Relaxed structures: Hf2ZrTiO8

One point defect at a time was put into Hf2ZrTiO8: O vacancy (4-fold site); Hf vacancy; Zr-on-Hf antisite. The perfect cell has 24 atoms. Its lattice was held, and the atoms relaxed.

Hf2ZrTiO8 (I-42m), relaxed in PBE (VASP):
{"group": "I-42m", "cell": {"a": 5.045, "c": 10.513}, "sites": [["Hf", "4d", 0, 0.5, 0.25], ["O", "8i", 0.2088, 0.2088, 0.3413], ["O", "8i", 0.2235, 0.2235, 0.0916], ["Ti", "2a", 0, 0, 0], ["Zr", "2b", 0, 0, 0.5]]}

A neutral O vacancy (4-fold site) in Hf2ZrTiO8 (I-42m), 24-atom cell, relaxed in PBE (VASP):
23
Lattice="-2.5225 2.5225 -5.2565 2.5225 -2.5225 -5.2565 -5.045 -5.045 0" pbc="T T T"
O -3.66 -3.628 -9.543
O -1.417 -1.385 -9.543
Hf -5.062 -2.549 -7.872
Hf -2.496 0.017 -7.872
O -3.611 -3.657 -6.901
O -1.388 -1.434 -6.901
O -1.112 -3.933 -6.246
O -3.903 -1.142 -6.235
O -1.114 1.114 -6.237
Ti 0.092 -0.092 -5.296
Ti -5.03 -0.015 -5.257
Zr -2.506 -2.539 -5.242
Zr -2.495 2.495 -5.246
O -3.935 -3.897 -4.303
O -1.148 -1.11 -4.303
O 1.394 -1.394 -3.693
O -3.594 -1.451 -3.637
O -1.484 -3.561 -3.549
O -1.544 1.544 -3.437
Hf -5.009 -2.521 -2.646
Hf -2.524 -0.036 -2.646
O -4.039 -4.011 -1.663
O -1.034 -1.006 -1.663

A neutral Hf vacancy in Hf2ZrTiO8 (I-42m), 24-atom cell, spin-polarized, relaxed in PBE (VASP):
23
Lattice="-2.5225 2.5225 -5.2565 2.5225 -2.5225 -5.2565 -5.045 -5.045 0" pbc="T T T"
Zr -5.051 -5.001 -10.348
O -3.743 -3.521 -9.559
O -1.373 -1.36 -9.535
O -5.87 -4.157 -8.458
Hf -0.217 -2.482 -7.904
O -1.831 -1.603 -7.022
O -4.05 -3.565 -6.457
O -4.178 -0.901 -6.461
O -0.985 -3.811 -6.349
O -1.621 0.863 -5.976
O 0.598 -1.337 -5.732
Zr -2.514 -2.654 -5.32
Ti -0.079 -4.928 -5.231
Ti -5.022 -4.576 -5.124
O -0.474 -1.397 -4.703
O -3.687 -4.044 -4.061
O -3.074 -1.337 -3.944
O -1.319 -3.562 -3.764
O -1.342 1.191 -3.813
Hf -2.417 -4.904 -2.661
Hf -0.047 -2.433 -2.6
O -0.977 -0.724 -1.908
O -4.044 -4.241 -1.499

A neutral Zr-on-Hf antisite in Hf2ZrTiO8 (I-42m), 24-atom cell, relaxed in PBE (VASP):
24
Lattice="-2.5225 2.5225 -5.2565 2.5225 -2.5225 -5.2565 -5.045 -5.045 0" pbc="T T T"
O -3.66 -3.64 -9.553
O -1.403 -1.39 -9.547
Hf 0 -2.523 -7.876
O -3.583 -3.567 -6.917
O -1.472 -1.471 -6.925
O -1.118 -3.907 -6.219
O -3.912 -1.12 -6.22
O 1.118 -1.138 -6.219
O -1.133 1.12 -6.22
Zr -2.519 -2.52 -5.257
Ti -5.042 0.001 -5.256
Ti -0.003 -0.001 -5.256
O -3.907 -3.927 -4.296
O -1.12 -1.133 -4.291
O -1.472 -3.571 -3.587
O -3.569 -1.46 -3.598
O 1.472 -1.474 -3.587
O -1.476 1.46 -3.598
Hf -2.523 -5.045 -2.637
Zr -5.045 -2.523 -2.628
Hf 0 -2.523 -2.628
O -3.985 -4 -1.661
O -1.05 -1.052 -1.668
Zr -0.004 -0.003 0
